Relaxed structures: PtPd12In3

In PtPd12In3, one In atom in 6 (site 1 of 2) was replaced by Ag, Cd or Hg. All runs used one cell of 32 atoms, in which the atoms and the lattice relaxed.

PtPd12In3 (P4/mmm), relaxed in mBEEF (VASP):
{"group": "P4/mmm", "cell": {"a": 3.946, "c": 15.907}, "sites": [["In", "1d", 0.5, 0.5, 0.5], ["In", "2h", 0.5, 0.5, 0.2488], ["Pd", "1a", 0, 0, 0], ["Pd", "1b", 0, 0, 0.5], ["Pd", "2g", 0, 0, 0.2461], ["Pd", "4i", 0, 0.5, 0.1217], ["Pd", "4i", 0, 0.5, 0.3734], ["Pt", "1c", 0.5, 0.5, 0]]}

Ag substituting for In (site 1 of 2) in PtPd12In3 (P4/mmm), 1 in 6, relaxed in r2SCAN (our DFT code):
{"group": "I4/mmm", "cell": {"a": 5.598, "c": 31.936}, "sites": [["Ag", "2b", 0, 0, 0.5], ["In", "2a", 0, 0, 0], ["In", "4e", 0, 0, 0.1258], ["In", "4e", 0, 0, 0.3744], ["Pd", "4c", 0, 0.5, 0], ["Pd", "4d", 0, 0.5, 0.25], ["Pd", "8g", 0, 0.5, 0.1266], ["Pd", "16m", 0.2495, 0.2495, 0.0633], ["Pd", "16m", 0.25, 0.25, 0.3113], ["Pt", "4e", 0, 0, 0.25]]}

Ag substituting for In (site 1 of 2) in PtPd12In3 (P4/mmm), 1 in 6, relaxed in PBEsol (our DFT code):
{"group": "I4/mmm", "cell": {"a": 5.554, "c": 31.717}, "sites": [["Ag", "2b", 0, 0, 0.5], ["In", "2a", 0, 0, 0], ["In", "4e", 0, 0, 0.1255], ["In", "4e", 0, 0, 0.3744], ["Pd", "4c", 0, 0.5, 0], ["Pd", "4d", 0, 0.5, 0.25], ["Pd", "8g", 0, 0.5, 0.1266], ["Pd", "16m", 0.2499, 0.2499, 0.0631], ["Pd", "16m", 0.2499, 0.2499, 0.189], ["Pt", "4e", 0, 0, 0.25]]}

Ag substituting for In (site 1 of 2) in PtPd12In3 (P4/mmm), 1 in 6, relaxed in mBEEF (VASP):
{"group": "I4/mmm", "cell": {"a": 5.566, "c": 31.897}, "sites": [["Ag", "2b", 0, 0, 0.5], ["In", "2a", 0, 0, 0], ["In", "4e", 0, 0, 0.1255], ["In", "4e", 0, 0, 0.3746], ["Pd", "4c", 0, 0.5, 0], ["Pd", "4d", 0, 0.5, 0.25], ["Pd", "8g", 0, 0.5, 0.1269], ["Pd", "16m", 0.2494, 0.2494, 0.0633], ["Pd", "16m", 0.25, 0.25, 0.1891], ["Pt", "4e", 0, 0, 0.25]]}

Cd substituting for In (site 1 of 2) in PtPd12In3 (P4/mmm), 1 in 6, relaxed in r2SCAN (our DFT code):
{"group": "I4/mmm", "cell": {"a": 5.6, "c": 32.022}, "sites": [["Cd", "2b", 0, 0, 0.5], ["In", "2a", 0, 0, 0], ["In", "4e", 0, 0, 0.1263], ["In", "4e", 0, 0, 0.3742], ["Pd", "4c", 0, 0.5, 0], ["Pd", "4d", 0, 0.5, 0.25], ["Pd", "8g", 0, 0.5, 0.1269], ["Pd", "16m", 0.2493, 0.2493, 0.0636], ["Pd", "16m", 0.2498, 0.2498, 0.3111], ["Pt", "4e", 0, 0, 0.25]]}

Cd substituting for In (site 1 of 2) in PtPd12In3 (P4/mmm), 1 in 6, relaxed in PBEsol (our DFT code):
{"group": "I4/mmm", "cell": {"a": 5.56, "c": 31.767}, "sites": [["Cd", "2b", 0, 0, 0.5], ["In", "2a", 0, 0, 0], ["In", "4e", 0, 0, 0.1261], ["In", "4e", 0, 0, 0.3742], ["Pd", "4c", 0, 0.5, 0], ["Pd", "4d", 0, 0.5, 0.25], ["Pd", "8g", 0, 0.5, 0.1269], ["Pd", "16m", 0.2495, 0.2495, 0.0635], ["Pd", "16m", 0.2499, 0.2499, 0.3109], ["Pt", "4e", 0, 0, 0.25]]}

Cd substituting for In (site 1 of 2) in PtPd12In3 (P4/mmm), 1 in 6, relaxed in mBEEF (VASP):
{"group": "I4/mmm", "cell": {"a": 5.57, "c": 31.954}, "sites": [["Cd", "2b", 0, 0, 0.5], ["In", "2a", 0, 0, 0], ["In", "4e", 0, 0, 0.1264], ["In", "4e", 0, 0, 0.3745], ["Pd", "4c", 0, 0.5, 0], ["Pd", "4d", 0, 0.5, 0.25], ["Pd", "8g", 0, 0.5, 0.1273], ["Pd", "16m", 0.2489, 0.2489, 0.0638], ["Pd", "16m", 0.2497, 0.2497, 0.3107], ["Pt", "4e", 0, 0, 0.2499]]}

Hg substituting for In (site 1 of 2) in PtPd12In3 (P4/mmm), 1 in 6, relaxed in r2SCAN (our DFT code):
{"group": "I4/mmm", "cell": {"a": 5.602, "c": 32.068}, "sites": [["Hg", "2b", 0, 0, 0.5], ["In", "2a", 0, 0, 0], ["In", "4e", 0, 0, 0.1262], ["In", "4e", 0, 0, 0.3738], ["Pd", "4c", 0, 0.5, 0], ["Pd", "4d", 0, 0.5, 0.25], ["Pd", "8g", 0, 0.5, 0.1272], ["Pd", "16m", 0.2489, 0.2489, 0.064], ["Pd", "16m", 0.25, 0.25, 0.1891], ["Pt", "4e", 0, 0, 0.25]]}

Hg substituting for In (site 1 of 2) in PtPd12In3 (P4/mmm), 1 in 6, relaxed in PBEsol (our DFT code):
{"group": "I4/mmm", "cell": {"a": 5.561, "c": 31.818}, "sites": [["Hg", "2b", 0, 0, 0.5], ["In", "2a", 0, 0, 0], ["In", "4e", 0, 0, 0.1261], ["In", "4e", 0, 0, 0.3739], ["Pd", "4c", 0, 0.5, 0], ["Pd", "4d", 0, 0.5, 0.25], ["Pd", "8g", 0, 0.5, 0.1272], ["Pd", "16m", 0.2492, 0.2492, 0.0638], ["Pd", "16m", 0.25, 0.25, 0.1892], ["Pt", "4e", 0, 0, 0.25]]}

Hg substituting for In (site 1 of 2) in PtPd12In3 (P4/mmm), 1 in 6, relaxed in mBEEF (VASP):
{"group": "I4/mmm", "cell": {"a": 5.569, "c": 32.024}, "sites": [["Hg", "2b", 0, 0, 0.5], ["In", "2a", 0, 0, 0], ["In", "4e", 0, 0, 0.1261], ["In", "4e", 0, 0, 0.374], ["Pd", "4c", 0, 0.5, 0], ["Pd", "4d", 0, 0.5, 0.25], ["Pd", "8g", 0, 0.5, 0.1275], ["Pd", "16m", 0.2488, 0.2488, 0.064], ["Pd", "16m", 0.25, 0.25, 0.3106], ["Pt", "4e", 0, 0, 0.25]]}
